Relaxed structures: Cs2TiBr5I

Films of Cs2TiBr5I with (100) faces were cut to different thicknesses. Each has the bulk's composition, and bare surfaces. Indices refer to the conventional cell of the ordered crystal (I4mm). On the cubic axes of the simpler crystal in which Br and I aren't told apart, (100) is of the type {110}. The in-plane lattice was held at the bulk's, and all atoms relaxed.

The (100) surface of Cs2TiBr5I (I4mm), 3.8 Å film, relaxed in HSE06:
9
Lattice="7.9118 0 0 0 11.0853 0 0 0 16.5337" pbc="T T F"
Br 2.186 2.776 6.488
Br 5.726 2.776 6.488
I 3.956 0.009 8.267
Cs 0 0.468 8.267
Ti 3.956 2.821 8.267
Cs 0 5.053 8.267
Br 3.956 5.314 8.267
Br 2.186 2.776 10.046
Br 5.726 2.776 10.046

The (100) surface of Cs2TiBr5I (I4mm), 3.8 Å film, relaxed in PBEsol:
9
Lattice="7.6563 0 0 0 10.6675 0 0 0 16.5337" pbc="T T F"
Br 2.067 2.67 6.49
Br 5.589 2.67 6.49
Cs 0 0.403 8.267
Ti 3.828 2.714 8.267
Cs 0 4.918 8.267
Br 3.828 5.201 8.267
I 3.828 10.586 8.267
Br 2.067 2.67 10.044
Br 5.589 2.67 10.044

The (100) surface of Cs2TiBr5I (I4mm), 3.8 Å film, relaxed in r2SCAN:
9
Lattice="7.8097 0 0 0 10.8962 0 0 0 16.5337" pbc="T T F"
Br 2.129 2.729 6.479
Br 5.681 2.729 6.479
Cs 0 0.405 8.267
Ti 3.905 2.772 8.267
Cs 0 5.036 8.267
Br 3.905 5.281 8.267
I 3.905 10.832 8.267
Br 2.129 2.729 10.055
Br 5.681 2.729 10.055

The (100) surface of Cs2TiBr5I (I4mm), 7.7 Å film, relaxed in HSE06:
18
Lattice="7.9118 0 0 0 11.0853 0 0 0 20.3619" pbc="T T F"
Br 2.139 2.86 6.517
Br 5.773 2.86 6.517
I 3.956 0.028 8.024
Ti 3.956 2.824 8.162
Br 3.956 5.316 8.307
Cs 0 0.192 8.396
Cs 0 5.298 8.504
Br 2.227 2.695 10.061
Br 5.684 2.695 10.061
Br 1.729 8.237 10.301
Br 6.183 8.237 10.301
Cs 3.956 10.841 11.858
Cs 3.956 5.734 11.966
Br 0 10.859 12.055
Ti 0 8.367 12.2
I 0 5.57 12.338
Br 1.817 8.403 13.845
Br 6.095 8.403 13.845

The (100) surface of Cs2TiBr5I (I4mm), 7.7 Å film, relaxed in PBEsol:
18
Lattice="7.6563 0 0 0 10.6675 0 0 0 20.3619" pbc="T T F"
Br 2.002 2.738 6.572
Br 5.654 2.738 6.572
I 3.828 10.606 8.078
Ti 3.828 2.715 8.2
Br 3.828 5.202 8.319
Cs 0 0.158 8.458
Cs 0 5.132 8.523
Br 2.113 2.607 10.107
Br 5.543 2.607 10.107
Br 1.715 7.94 10.255
Br 5.941 7.94 10.255
Cs 3.828 10.466 11.839
Cs 3.828 5.492 11.904
Br 0 10.536 12.043
Ti 0 8.049 12.162
I 0 5.272 12.283
Br 1.826 8.071 13.79
Br 5.831 8.071 13.79

The (100) surface of Cs2TiBr5I (I4mm), 7.7 Å film, relaxed in r2SCAN:
18
Lattice="7.8097 0 0 0 10.8962 0 0 0 20.3619" pbc="T T F"
Br 2.075 2.811 6.507
Br 5.735 2.811 6.507
I 3.905 10.861 8.025
Ti 3.905 2.773 8.154
Br 3.905 5.28 8.303
Cs 0 0.151 8.407
Cs 0 5.246 8.485
Br 2.167 2.654 10.069
Br 5.643 2.654 10.069
Br 1.738 8.103 10.293
Br 6.071 8.103 10.293
Cs 3.905 10.694 11.877
Cs 3.905 5.599 11.955
Br 0 10.728 12.059
Ti 0 8.222 12.207
I 0 5.413 12.337
Br 1.83 8.259 13.855
Br 5.98 8.259 13.855

The (100) surface of Cs2TiBr5I (I4mm), 11.5 Å film, relaxed in HSE06:
27
Lattice="7.9118 0 0 0 11.0853 0 0 0 24.19" pbc="T T F"
Br 2.154 2.834 6.404
Br 5.757 2.834 6.404
I 3.956 0.029 8.038
Ti 3.956 2.823 8.076
Br 3.956 5.316 8.232
Cs 0 5.281 8.294
Cs 0 0.233 8.356
Br 2.207 2.724 9.948
Br 5.705 2.724 9.948
Br 1.763 8.31 10.318
Br 6.149 8.31 10.318
Cs 3.956 0.023 12.095
Cs 3.956 5.45 12.095
I 0 5.568 12.095
Ti 0 8.359 12.095
Br 0 10.864 12.095
Br 1.763 8.31 13.872
Br 6.149 8.31 13.872
Br 2.207 2.724 14.242
Br 5.705 2.724 14.242
Cs 0 0.233 15.834
Cs 0 5.281 15.896
Br 3.956 5.316 15.958
Ti 3.956 2.823 16.114
I 3.956 0.029 16.152
Br 2.154 2.834 17.786
Br 5.757 2.834 17.786

The (100) surface of Cs2TiBr5I (I4mm), 11.5 Å film, relaxed in PBEsol:
27
Lattice="7.6563 0 0 0 10.6675 0 0 0 24.19" pbc="T T F"
Br 2.024 2.718 6.529
Br 5.632 2.718 6.529
Ti 3.828 2.717 8.193
I 3.828 10.605 8.158
Br 3.828 5.204 8.335
Cs 0 0.196 8.45
Cs 0 5.128 8.39
Br 2.092 2.625 10.063
Br 5.565 2.625 10.063
Br 1.76 7.993 10.32
Br 5.896 7.993 10.32
Cs 3.828 0.011 12.095
I 0 5.271 12.095
Cs 3.828 5.269 12.095
Ti 0 8.045 12.095
Br 0 10.541 12.095
Br 1.76 7.993 13.87
Br 5.896 7.993 13.87
Br 2.092 2.625 14.127
Br 5.565 2.625 14.127
Cs 0 0.196 15.74
Cs 0 5.128 15.8
Br 3.828 5.204 15.855
Ti 3.828 2.717 15.997
I 3.828 10.605 16.032
Br 2.024 2.718 17.661
Br 5.632 2.718 17.661

The (100) surface of Cs2TiBr5I (I4mm), 11.5 Å film, relaxed in r2SCAN:
27
Lattice="7.8097 0 0 0 10.8962 0 0 0 24.19" pbc="T T F"
Br 2.092 2.793 6.435
Br 5.717 2.793 6.435
Ti 3.905 2.773 8.115
I 3.905 10.86 8.056
Cs 0 5.246 8.308
Br 3.905 5.282 8.277
Cs 0 0.194 8.37
Br 2.149 2.671 9.996
Br 5.661 2.671 9.996
Br 1.776 8.166 10.308
Br 6.034 8.166 10.308
Cs 3.905 0.01 12.095
I 0 5.413 12.095
Cs 3.905 5.371 12.095
Ti 0 8.212 12.095
Br 0 10.729 12.095
Br 1.776 8.166 13.882
Br 6.034 8.166 13.882
Br 2.149 2.671 14.194
Br 5.661 2.671 14.194
Cs 0 0.194 15.82
Cs 0 5.246 15.882
Br 3.905 5.282 15.913
Ti 3.905 2.773 16.075
I 3.905 10.86 16.134
Br 2.092 2.793 17.755
Br 5.717 2.793 17.755

The (100) surface of Cs2TiBr5I (I4mm), 15.3 Å film, relaxed in HSE06:
36
Lattice="7.9118 0 0 0 11.0853 0 0 0 28.0182" pbc="T T F"
Br 2.151 2.854 6.363
Br 5.761 2.854 6.363
I 3.956 0.037 7.961
Ti 3.956 2.833 8.028
Br 3.956 5.323 8.195
Cs 0 0.231 8.294
Cs 0 5.297 8.274
Br 2.21 2.72 9.906
Br 5.702 2.72 9.906
Br 1.751 8.289 10.215
Br 6.161 8.289 10.215
Cs 3.956 5.494 12.024
Ti 0 8.353 12.017
Br 0 10.854 12.028
Cs 3.956 11.078 11.954
I 0 5.562 12.083
Br 1.784 8.315 13.761
Br 6.128 8.315 13.761
Br 2.172 2.772 14.257
Br 5.74 2.772 14.257
I 3.956 0.02 15.935
Ti 3.956 2.81 16.001
Br 3.956 5.312 15.99
Cs 0 11.037 15.994
Cs 0 5.535 16.064
Br 2.205 2.746 17.803
Br 5.706 2.746 17.803
Br 1.746 8.263 18.112
Br 6.166 8.263 18.112
Cs 3.956 5.774 19.724
Cs 3.956 10.839 19.744
Br 0 10.866 19.823
Ti 0 8.375 19.99
I 0 5.58 20.057
Br 1.805 8.397 21.656
Br 6.107 8.397 21.656

The (100) surface of Cs2TiBr5I (I4mm), 15.3 Å film, relaxed in PBEsol:
36
Lattice="7.6563 0 0 0 10.6675 0 0 0 28.0182" pbc="T T F"
Br 2.019 2.732 6.544
Br 5.637 2.732 6.544
I 3.828 10.613 8.142
Ti 3.828 2.725 8.197
Br 3.828 5.209 8.346
Cs 0 5.139 8.43
Cs 0 0.191 8.472
Br 2.095 2.625 10.078
Br 5.561 2.625 10.078
Br 1.745 7.981 10.293
Br 5.911 7.981 10.293
Cs 3.828 10.657 12.02
I 0 5.267 12.147
Cs 3.828 5.302 12.075
Ti 0 8.042 12.099
Br 0 10.536 12.119
Br 1.783 7.991 13.833
Br 5.873 7.991 13.833
Br 2.045 2.657 14.185
Br 5.611 2.657 14.185
Ti 3.828 2.708 15.919
Br 3.828 5.202 15.899
Cs 0 10.635 15.943
I 3.828 10.6 15.871
Cs 0 5.324 15.999
Br 2.083 2.648 17.725
Br 5.573 2.648 17.725
Br 1.733 7.959 17.94
Br 5.923 7.959 17.94
Cs 3.828 5.525 19.546
Cs 3.828 10.473 19.588
Br 0 10.543 19.673
Ti 0 8.059 19.821
I 0 5.279 19.877
Br 1.809 8.066 21.474
Br 5.847 8.066 21.474

The (100) surface of Cs2TiBr5I (I4mm), 15.3 Å film, relaxed in r2SCAN:
36
Lattice="7.8097 0 0 0 10.8962 0 0 0 28.0182" pbc="T T F"
Br 2.088 2.81 6.408
Br 5.721 2.81 6.408
I 3.905 10.87 8.001
Ti 3.905 2.783 8.079
Br 3.905 5.289 8.249
Cs 0 0.192 8.348
Cs 0 5.258 8.303
Br 2.152 2.674 9.969
Br 5.658 2.674 9.969
Br 1.763 8.156 10.25
Br 6.046 8.156 10.25
Cs 3.905 5.409 12.039
Cs 3.905 10.885 11.98
I 0 5.408 12.103
Ti 0 8.206 12.065
Br 0 10.722 12.083
Br 1.794 8.159 13.816
Br 6.016 8.159 13.816
Br 2.111 2.711 14.202
Br 5.698 2.711 14.202
Br 3.905 5.274 15.935
I 3.905 10.856 15.916
Ti 3.905 2.757 15.953
Cs 0 5.436 16.038
Cs 0 10.857 15.979
Br 2.141 2.708 17.769
Br 5.668 2.708 17.769
Br 1.753 8.122 18.05
Br 6.057 8.122 18.05
Cs 3.905 5.64 19.671
Cs 3.905 10.706 19.715
Br 0 10.738 19.769
Ti 0 8.232 19.939
I 0 5.422 20.017
Br 1.816 8.258 21.61
Br 5.993 8.258 21.61
